Relaxed structures: Ba2ZnAl2

In Ba2ZnAl2, one Zn atom in 7 was replaced by Au or Hg. All runs used one cell of 35 atoms, in which the atoms and the lattice relaxed.

Ba2ZnAl2 (C2/m), relaxed in r2SCAN:
{"group": "C2/m", "cell": {"a": 8.344, "b": 10.454, "c": 4.342, "beta": 121.29}, "sites": [["Al", "4i", 0.1877, 0, 0.1869], ["Ba", "4g", 0, 0.3228, 0], ["Zn", "2c", 0, 0, 0.5]]}

Ba2ZnAl2 (C2/m), relaxed in PBEsol:
{"group": "C2/m", "cell": {"a": 8.091, "b": 10.282, "c": 4.317, "beta": 122.24}, "sites": [["Al", "4i", 0.1969, 0, 0.1961], ["Ba", "4g", 0, 0.3214, 0], ["Zn", "2c", 0, 0, 0.5]]}

Ba2ZnAl2 (C2/m), relaxed in HSE06:
{"group": "C2/m", "cell": {"a": 8.364, "b": 10.481, "c": 4.384, "beta": 121.48}, "sites": [["Al", "4i", 0.1888, 0, 0.1879], ["Ba", "4g", 0, 0.3229, 0], ["Zn", "2c", 0, 0, 0.5]]}

Au substituting for Zn in Ba2ZnAl2 (C2/m), 1 in 7, relaxed in r2SCAN:
{"group": "C2/m", "cell": {"a": 21.736, "b": 10.44, "c": 11.238, "beta": 117.56}, "sites": [["Al", "4i", 0.0186, 0, 0.2433], ["Al", "4i", 0.053, 0.5, 0.4712], ["Al", "4i", 0.0892, 0.5, 0.9543], ["Al", "4i", 0.1259, 0, 0.1908], ["Al", "4i", 0.1613, 0, 0.6732], ["Al", "4i", 0.1965, 0.5, 0.8993], ["Al", "4i", 0.2313, 0.5, 0.3802], ["Au", "2a", 0, 0, 0], ["Ba", "4h", 0, 0.1766, 0.5], ["Ba", "8j", 0.0704, 0.3225, 0.211], ["Ba", "8j", 0.1427, 0.1771, 0.9309], ["Ba", "8j", 0.2133, 0.3229, 0.6393], ["Zn", "4i", 0.072, 0.5, 0.7132], ["Zn", "4i", 0.1434, 0, 0.4317], ["Zn", "4i", 0.2143, 0.5, 0.1401]]}

Au substituting for Zn in Ba2ZnAl2 (C2/m), 1 in 7, relaxed in PBEsol:
{"group": "C2/m", "cell": {"a": 20.647, "b": 10.322, "c": 10.991, "beta": 115.65}, "sites": [["Al", "4i", 0.0148, 0, 0.244], ["Al", "4i", 0.0565, 0.5, 0.4695], ["Al", "4i", 0.0862, 0.5, 0.9563], ["Al", "4i", 0.1289, 0, 0.1884], ["Al", "4i", 0.1574, 0, 0.6749], ["Al", "4i", 0.2002, 0.5, 0.8973], ["Al", "4i", 0.2281, 0.5, 0.3819], ["Au", "2a", 0, 0, 0], ["Ba", "4h", 0, 0.1791, 0.5], ["Ba", "8j", 0.0704, 0.3206, 0.2112], ["Ba", "8j", 0.143, 0.1796, 0.931], ["Ba", "8j", 0.2136, 0.3207, 0.6398], ["Zn", "4i", 0.072, 0.5, 0.7133], ["Zn", "4i", 0.1431, 0, 0.4315], ["Zn", "4i", 0.2146, 0.5, 0.1402]]}

Au substituting for Zn in Ba2ZnAl2 (C2/m), 1 in 7, relaxed in HSE06:
{"group": "C2/m", "cell": {"a": 21.78, "b": 10.46, "c": 11.296, "beta": 117.24}, "sites": [["Al", "4i", 0.018, 0, 0.2419], ["Al", "4i", 0.0533, 0.5, 0.471], ["Al", "4i", 0.089, 0.5, 0.9549], ["Al", "4i", 0.1253, 0, 0.189], ["Al", "4i", 0.161, 0, 0.6729], ["Al", "4i", 0.1969, 0.5, 0.8991], ["Al", "4i", 0.231, 0.5, 0.3808], ["Au", "2a", 0, 0, 0], ["Ba", "4h", 0, 0.1764, 0.5], ["Ba", "8j", 0.0703, 0.3227, 0.2108], ["Ba", "8j", 0.1428, 0.1772, 0.9307], ["Ba", "8j", 0.2135, 0.323, 0.6395], ["Zn", "4i", 0.0719, 0.5, 0.7134], ["Zn", "4i", 0.1432, 0, 0.4308], ["Zn", "4i", 0.2144, 0.5, 0.1404]]}

Hg substituting for Zn in Ba2ZnAl2 (C2/m), 1 in 7, relaxed in r2SCAN:
{"group": "C2/m", "cell": {"a": 21.844, "b": 10.455, "c": 11.264, "beta": 117.67}, "sites": [["Al", "4i", 0.0198, 0, 0.2508], ["Al", "4i", 0.053, 0.5, 0.4719], ["Al", "4i", 0.0891, 0.5, 0.9543], ["Al", "4i", 0.1295, 0, 0.1978], ["Al", "4i", 0.1616, 0, 0.6746], ["Al", "4i", 0.196, 0.5, 0.8993], ["Al", "4i", 0.2313, 0.5, 0.3802], ["Ba", "4h", 0, 0.1776, 0.5], ["Ba", "8j", 0.0713, 0.3231, 0.2138], ["Ba", "8j", 0.143, 0.1773, 0.9316], ["Ba", "8j", 0.2125, 0.3224, 0.6392], ["Hg", "2a", 0, 0, 0], ["Zn", "4i", 0.0716, 0.5, 0.7135], ["Zn", "4i", 0.1441, 0, 0.4345], ["Zn", "4i", 0.2139, 0.5, 0.1399]]}

Hg substituting for Zn in Ba2ZnAl2 (C2/m), 1 in 7, relaxed in PBEsol:
{"group": "C2/m", "cell": {"a": 20.948, "b": 10.29, "c": 11.049, "beta": 116.22}, "sites": [["Al", "4i", 0.0164, 0, 0.2511], ["Al", "4i", 0.0556, 0.5, 0.4702], ["Al", "4i", 0.0866, 0.5, 0.956], ["Al", "4i", 0.1321, 0, 0.196], ["Al", "4i", 0.1584, 0, 0.6755], ["Al", "4i", 0.1989, 0.5, 0.8977], ["Al", "4i", 0.229, 0.5, 0.3819], ["Ba", "4h", 0, 0.1793, 0.5], ["Ba", "8j", 0.0713, 0.3218, 0.2138], ["Ba", "8j", 0.1432, 0.1786, 0.9317], ["Ba", "8j", 0.2123, 0.3209, 0.6388], ["Hg", "2a", 0, 0, 0], ["Zn", "4i", 0.0717, 0.5, 0.7136], ["Zn", "4i", 0.1437, 0, 0.434], ["Zn", "4i", 0.2143, 0.5, 0.1401]]}

Hg substituting for Zn in Ba2ZnAl2 (C2/m), 1 in 7, relaxed in HSE06:
{"group": "C2/m", "cell": {"a": 21.864, "b": 10.483, "c": 11.319, "beta": 117.31}, "sites": [["Al", "4i", 0.0189, 0, 0.2495], ["Al", "4i", 0.0534, 0.5, 0.4718], ["Al", "4i", 0.0889, 0.5, 0.9549], ["Al", "4i", 0.1293, 0, 0.1959], ["Al", "4i", 0.1612, 0, 0.6742], ["Al", "4i", 0.1964, 0.5, 0.8992], ["Al", "4i", 0.2312, 0.5, 0.381], ["Ba", "4h", 0, 0.1775, 0.5], ["Ba", "8j", 0.0712, 0.323, 0.2137], ["Ba", "8j", 0.1432, 0.1775, 0.9314], ["Ba", "8j", 0.2127, 0.3224, 0.6396], ["Hg", "2a", 0, 0, 0], ["Zn", "4i", 0.0715, 0.5, 0.7137], ["Zn", "4i", 0.1438, 0, 0.4334], ["Zn", "4i", 0.2141, 0.5, 0.1403]]}
